Relaxed structures: Ge5Si3

In Ge5Si3, one Ge atom in 20 (site 2 of 5) was replaced by Al or As. All runs used one cell of 32 atoms, in which the atoms and the lattice relaxed.

Ge5Si3 (P3m1), relaxed in LDA (VASP):
{"group": "P3m1", "cell": {"a": 3.923, "c": 12.852}, "sites": [["Ge", "1a", 0, 0, 0.5933], ["Ge", "1a", 0, 0, 0.9082], ["Ge", "1b", "1/3", "2/3", 0.1545], ["Ge", "1b", "1/3", "2/3", 0.3464], ["Ge", "1c", "2/3", "1/3", 0.8419], ["Si", "1a", 0, 0, 0.0936], ["Si", "1a", 0, 0, 0.4074], ["Si", "1c", "2/3", "1/3", 0.6548]]}

Ge5Si3 (P3m1), relaxed in rSCAN (VASP):
{"group": "P3m1", "cell": {"a": 3.943, "c": 12.931}, "sites": [["Ge", "1a", 0, 0, 0.0918], ["Ge", "1a", 0, 0, 0.4067], ["Ge", "1b", "1/3", "2/3", 0.6536], ["Ge", "1b", "1/3", "2/3", 0.8456], ["Ge", "1c", "2/3", "1/3", 0.1582], ["Si", "1a", 0, 0, 0.5925], ["Si", "1a", 0, 0, 0.9066], ["Si", "1c", "2/3", "1/3", 0.345]]}

Al substituting for Ge (site 2 of 5) in Ge5Si3 (P3m1), 1 in 20, relaxed in r2SCAN (VASP):
{"group": "P3m1", "cell": {"a": 7.865, "c": 12.964}, "sites": [["Al", "1a", 0, 0, 0.0891], ["Ge", "1a", 0, 0, 0.4071], ["Ge", "1b", "1/3", "2/3", 0.1581], ["Ge", "1c", "2/3", "1/3", 0.6538], ["Ge", "1c", "2/3", "1/3", 0.8455], ["Ge", "3d", 0.0002, 0.5001, 0.4076], ["Ge", "3d", 0.1665, 0.3331, 0.8441], ["Ge", "3d", 0.1672, 0.3344, 0.6534], ["Ge", "3d", 0.3313, 0.1656, 0.1604], ["Ge", "3d", 0.5016, 0.0033, 0.0923], ["Si", "1a", 0, 0, 0.5925], ["Si", "1a", 0, 0, 0.9037], ["Si", "1b", "1/3", "2/3", 0.3446], ["Si", "3d", 0.0002, 0.5001, 0.5922], ["Si", "3d", 0.0004, 0.5002, 0.9069], ["Si", "3d", 0.3352, 0.1676, 0.345]]}

Al substituting for Ge (site 2 of 5) in Ge5Si3 (P3m1), 1 in 20, relaxed in PBEsol (GPAW):
{"group": "P3m1", "cell": {"a": 7.883, "c": 12.983}, "sites": [["Al", "1a", 0, 0, 0.0885], ["Ge", "1a", 0, 0, 0.4071], ["Ge", "1b", "1/3", "2/3", 0.1577], ["Ge", "1c", "2/3", "1/3", 0.6539], ["Ge", "1c", "2/3", "1/3", 0.8455], ["Ge", "3d", 0.0003, 0.5002, 0.4075], ["Ge", "3d", 0.1667, 0.3333, 0.8441], ["Ge", "3d", 0.1672, 0.3345, 0.6535], ["Ge", "3d", 0.3308, 0.1654, 0.1604], ["Ge", "3d", 0.5018, 0.0036, 0.0925], ["Si", "1a", 0, 0, 0.5927], ["Si", "1a", 0, 0, 0.9033], ["Si", "1b", "1/3", "2/3", 0.3445], ["Si", "3d", 0.0001, 0.5001, 0.5922], ["Si", "3d", 0.0004, 0.5002, 0.907], ["Si", "3d", 0.3351, 0.1676, 0.3452]]}

Al substituting for Ge (site 2 of 5) in Ge5Si3 (P3m1), 1 in 20, relaxed in LDA (VASP):
{"group": "P3m1", "cell": {"a": 7.838, "c": 12.913}, "sites": [["Al", "1a", 0, 0, 0.0887], ["Ge", "1a", 0, 0, 0.4071], ["Ge", "1b", "1/3", "2/3", 0.1578], ["Ge", "1c", "2/3", "1/3", 0.6539], ["Ge", "1c", "2/3", "1/3", 0.8455], ["Ge", "3d", 0.0003, 0.5001, 0.4075], ["Ge", "3d", 0.1666, 0.3332, 0.8441], ["Ge", "3d", 0.1672, 0.3345, 0.6534], ["Ge", "3d", 0.3306, 0.1653, 0.1604], ["Ge", "3d", 0.5018, 0.0035, 0.0923], ["Si", "1a", 0, 0, 0.5927], ["Si", "1a", 0, 0, 0.9036], ["Si", "1b", "1/3", "2/3", 0.3445], ["Si", "3d", 0.0001, 0.5001, 0.5922], ["Si", "3d", 0.0005, 0.5002, 0.9069], ["Si", "3d", 0.3351, 0.1675, 0.3451]]}

As substituting for Ge (site 2 of 5) in Ge5Si3 (P3m1), 1 in 20, relaxed in r2SCAN (VASP):
{"group": "P3m1", "cell": {"a": 7.891, "c": 12.887}, "sites": [["As", "1a", 0, 0, 0.0943], ["Ge", "1a", 0, 0, 0.4049], ["Ge", "1b", "1/3", "2/3", 0.1599], ["Ge", "1c", "2/3", "1/3", 0.6527], ["Ge", "1c", "2/3", "1/3", 0.8451], ["Ge", "3d", 0.0002, 0.5001, 0.4067], ["Ge", "3d", 0.0039, 0.5019, 0.0903], ["Ge", "3d", 0.1661, 0.3321, 0.6527], ["Ge", "3d", 0.1668, 0.3336, 0.8458], ["Ge", "3d", 0.3429, 0.1714, 0.1594], ["Si", "1a", 0, 0, 0.591], ["Si", "1a", 0, 0, 0.907], ["Si", "1b", "1/3", "2/3", 0.3466], ["Si", "3d", 0.334, 0.167, 0.3462], ["Si", "3d", 0.5001, 0.0002, 0.5928], ["Si", "3d", 0.5001, 0.0002, 0.9055]]}

As substituting for Ge (site 2 of 5) in Ge5Si3 (P3m1), 1 in 20, relaxed in PBEsol (GPAW):
{"group": "P3m1", "cell": {"a": 7.918, "c": 12.885}, "sites": [["As", "1a", 0, 0, 0.0945], ["Ge", "1a", 0, 0, 0.4051], ["Ge", "1b", "1/3", "2/3", 0.1601], ["Ge", "1c", "2/3", "1/3", 0.6526], ["Ge", "1c", "2/3", "1/3", 0.8451], ["Ge", "3d", 0.0001, 0.5, 0.407], ["Ge", "3d", 0.0045, 0.5023, 0.0898], ["Ge", "3d", 0.166, 0.332, 0.6525], ["Ge", "3d", 0.1667, 0.3335, 0.8457], ["Ge", "3d", 0.3429, 0.1715, 0.1591], ["Si", "1a", 0, 0, 0.5914], ["Si", "1a", 0, 0, 0.9067], ["Si", "1b", "1/3", "2/3", 0.3472], ["Si", "3d", 0.334, 0.167, 0.3467], ["Si", "3d", 0.5, 0, 0.9046], ["Si", "3d", 0.5001, 0.0002, 0.5936]]}

As substituting for Ge (site 2 of 5) in Ge5Si3 (P3m1), 1 in 20, relaxed in LDA (VASP):
{"group": "P3m1", "cell": {"a": 7.868, "c": 12.829}, "sites": [["As", "1a", 0, 0, 0.0947], ["Ge", "1a", 0, 0, 0.4048], ["Ge", "1b", "1/3", "2/3", 0.1602], ["Ge", "1c", "2/3", "1/3", 0.6526], ["Ge", "1c", "2/3", "1/3", 0.845], ["Ge", "3d", 0.0002, 0.5001, 0.4068], ["Ge", "3d", 0.0044, 0.5022, 0.0899], ["Ge", "3d", 0.166, 0.3319, 0.6526], ["Ge", "3d", 0.1667, 0.3334, 0.8457], ["Ge", "3d", 0.343, 0.1715, 0.1593], ["Si", "1a", 0, 0, 0.591], ["Si", "1a", 0, 0, 0.9073], ["Si", "1b", "1/3", "2/3", 0.3471], ["Si", "3d", 0.334, 0.167, 0.3465], ["Si", "3d", 0.5001, 0.0001, 0.905], ["Si", "3d", 0.5001, 0.0001, 0.5932]]}

As substituting for Ge (site 2 of 5) in Ge5Si3 (P3m1), 1 in 20, relaxed in rSCAN (VASP):
{"group": "P3m1", "cell": {"a": 7.906, "c": 12.919}, "sites": [["As", "1a", 0, 0, 0.094], ["Ge", "1a", 0, 0, 0.4051], ["Ge", "1b", "1/3", "2/3", 0.16], ["Ge", "1c", "2/3", "1/3", 0.6526], ["Ge", "1c", "2/3", "1/3", 0.845], ["Ge", "3d", 0.0002, 0.5001, 0.4067], ["Ge", "3d", 0.0038, 0.5019, 0.0903], ["Ge", "3d", 0.1661, 0.3322, 0.6526], ["Ge", "3d", 0.1668, 0.3336, 0.8458], ["Ge", "3d", 0.3427, 0.1714, 0.1595], ["Si", "1a", 0, 0, 0.591], ["Si", "1a", 0, 0, 0.9071], ["Si", "1b", "1/3", "2/3", 0.3466], ["Si", "3d", 0.3339, 0.167, 0.3462], ["Si", "3d", 0.5001, 0.0001, 0.5927], ["Si", "3d", 0.5001, 0.0002, 0.9056]]}
